Computed properties of La2CoNi (P-3m1)

This crystal was built from LaCo (P63/mmc) by making a 1 + 1 superlattice of Co and Ni (0001) planes.

How was it computed?
The geometry is from PBEsol (VASP, 450 eV cutoff) under symmetry constraints. Single-point runs followed with the hybrid HSE06 (VASP). Values from the machine-learned potential MACE-MPA-0 follow a separate relaxation.

Computing times, on virtual CPUs of a shared Intel Xeon server
Method | k-points | One run
PBEsol (VASP) | 8×9×9 | 94 s on 1 CPU
MVS (VASP) | 8×9×9 | 6.7 min on 1 CPU
HSE06 (VASP) | 8×8×8 | 16 min on 16 CPUs
RPA@PBEsol (VASP) | n/a | 52 min on 16 CPUs
MACE-MPA-0 | n/a | under 1 s on 1 CPU
One run is the wall time to compute the 4-atom cell from scratch, at fixed geometry with those k-points, plus any analysis of its bands, orbitals and charges, which differs between methods. HSE06 (VASP) takes its exact exchange from every second k-point along each axis. The RPA's time for a cell covers about twenty starts of its program, on the primitive cell and several k-meshes, which count as one run.

The properties listed below are for a state with no moment on Co or Ni. HSE06 tends to make a metal's bands too wide and its moments too large, so a GGA is often nearer to measurement. The density of states is a broadened average over interpolated bands, and can be 20% or more from the value at the Fermi level itself.

What does the calculation predict?
Method | Formation energy (eV/atom) | Volume per atom (Å³) | Density of states within 0.4 eV of E_F (states/eV per atom)
PBEsol | −0.178 | 21.53 | 0.80
HSE06 | n/a | n/a | 0.49
MACE-MPA-0 | −0.178 | 22.79 | n/a

It has no band gap in PBEsol. It has none in HSE06 either. r2SCAN in the program GPAW has no result, as it didn't converge within the allowed steps.

What is known of its stability?
At 0 K, MACE-MPA-0 finds almost no stiffness against one strain. The RPA's numerical error is about 5 meV per atom in a crystal with a clear gap and 15 in one without (40 in a magnetic metal), or at times three times that, so it doesn't resolve smaller differences. Its formation energies count from magnetic elements whose own energies can be 0.1 to 0.2 eV per atom off. In RPA@PBEsol (VASP), at the PBEsol geometry and so with some strain energy, this crystal's formation energy from the elements is −0.033 eV/atom.

Where are the atoms?
Trigonal, P-3m1 (No. 164), with a = 4.493 Å, c = 4.925 Å
Ni 1a (0, 0, 0)
Co 1b (0, 0, 1/2)
La 2d (1/3, 2/3, 0.257)